Relaxed structures: LaMn7O12

One point defect at a time was put into LaMn7O12: O vacancy; Mn vacancy (4-fold site). The perfect cell has 40 atoms. Its lattice was held, and the atoms relaxed.

A neutral O vacancy in LaMn7O12 (Im-3), 40-atom cell, spin-polarized, relaxed in r2SCAN:
39
Lattice="-5.2727 0 5.2734 5.2734 0 5.2727 0 7.4572 0" pbc="T T T"
Mn 0.069 3.729 0.09
O -0.92 2.297 0.952
O -0.92 5.16 0.952
O -0.647 0 2.599
Mn 0.011 1.865 2.63
Mn 0.011 5.593 2.63
Mn -2.618 0 2.689
O 0.71 3.729 2.696
Mn 2.662 3.729 2.663
O -1.683 2.404 3.662
O -1.683 5.054 3.662
O 0.911 1.447 4.313
O 0.911 6.01 4.313
O -4.298 2.305 4.406
O -4.298 5.153 4.406
O 2.543 3.729 4.602
Mn -0.081 0 5.142
La 5.237 0 5.292
Mn -2.638 1.852 5.261
Mn 2.627 1.854 5.263
La -0.022 3.729 5.286
Mn -2.638 5.605 5.261
Mn 2.627 5.603 5.263
O 2.753 0 5.896
O -2.536 3.729 6.049
O -0.976 1.373 6.127
O -0.976 6.084 6.127
O -3.606 1.286 6.839
O -3.606 6.171 6.839
O 1.597 2.403 6.919
O 1.597 5.054 6.919
Mn -2.566 0 7.818
O -0.679 3.729 7.845
Mn 0.001 1.85 7.919
Mn 2.57 3.729 7.948
Mn 0.001 5.608 7.919
O 0.703 0 8.128
O -1.621 1.33 8.872
O -1.621 6.127 8.872

A neutral O vacancy in LaMn7O12 (Im-3), 40-atom cell, spin-polarized, relaxed in PBEsol:
39
Lattice="-5.226 0 5.2267 5.2267 0 5.226 0 7.3911 0" pbc="T T T"
Mn 0.031 3.696 0.032
O -0.647 0 2.581
Mn 0.014 1.85 2.604
Mn 2.634 3.696 2.633
Mn 0.014 5.541 2.604
Mn -2.583 0 2.686
O 0.696 3.696 2.68
O -1.637 2.371 3.614
O -1.637 5.021 3.614
O 0.912 1.431 4.295
O -4.278 2.263 4.328
O -4.278 5.128 4.328
O 0.912 5.96 4.295
O 2.521 3.696 4.558
Mn -0.081 0 5.13
La 5.183 0 5.244
Mn -2.614 1.841 5.213
Mn 2.6 1.833 5.219
La -0.011 3.696 5.238
Mn -2.614 5.551 5.213
Mn 2.6 5.559 5.219
O 2.728 0 5.883
O -2.514 3.696 5.965
O -0.952 1.378 6.12
O -0.952 6.013 6.12
O 4.297 2.279 6.153
O 4.297 5.112 6.153
O -3.603 1.284 6.789
O 1.6 2.382 6.834
O 1.6 5.009 6.834
O -3.603 6.107 6.789
Mn -2.571 0 7.775
Mn 0.005 1.833 7.847
O -0.668 3.696 7.776
Mn 2.597 3.696 7.83
Mn 0.005 5.558 7.847
O 0.719 0 8.055
O -1.62 1.316 8.822
O -1.62 6.076 8.822

A neutral Mn vacancy (4-fold site) in LaMn7O12 (Im-3), 40-atom cell, spin-polarized, relaxed in r2SCAN:
{"group": "Pmmm", "cell": {"a": 7.457, "b": 7.457, "c": 7.457}, "sites": [["La", "1a", 0, 0, 0], ["La", "1h", 0.5, 0.5, 0.5], ["Mn", "8A", 0.2513, 0.2569, 0.2475], ["Mn", "1b", 0.5, 0, 0], ["Mn", "1c", 0, 0, 0.5], ["Mn", "1d", 0.5, 0, 0.5], ["Mn", "1e", 0, 0.5, 0], ["Mn", "1g", 0, 0.5, 0.5], ["O", "4u", 0, 0.308, 0.1756], ["O", "4v", 0.5, 0.1917, 0.3222], ["O", "4w", 0.1786, 0, 0.3074], ["O", "4x", 0.3076, 0.5, 0.2153], ["O", "4y", 0.3047, 0.1757, 0], ["O", "4z", 0.1864, 0.3168, 0.5]]}

A neutral Mn vacancy (4-fold site) in LaMn7O12 (Im-3), 40-atom cell, spin-polarized, relaxed in PBEsol:
{"group": "Pmmm", "cell": {"a": 7.391, "b": 7.391, "c": 7.391}, "sites": [["La", "1a", 0, 0, 0], ["La", "1h", 0.5, 0.5, 0.5], ["Mn", "8A", 0.2473, 0.2514, 0.2565], ["Mn", "1b", 0.5, 0, 0], ["Mn", "1c", 0, 0, 0.5], ["Mn", "1d", 0.5, 0, 0.5], ["Mn", "1e", 0, 0.5, 0], ["Mn", "1f", 0.5, 0.5, 0], ["O", "4u", 0, 0.3048, 0.1757], ["O", "4v", 0.5, 0.1872, 0.3172], ["O", "4w", 0.1756, 0, 0.3076], ["O", "4x", 0.3221, 0.5, 0.1922], ["O", "4y", 0.3069, 0.1787, 0], ["O", "4z", 0.2139, 0.3088, 0.5]]}
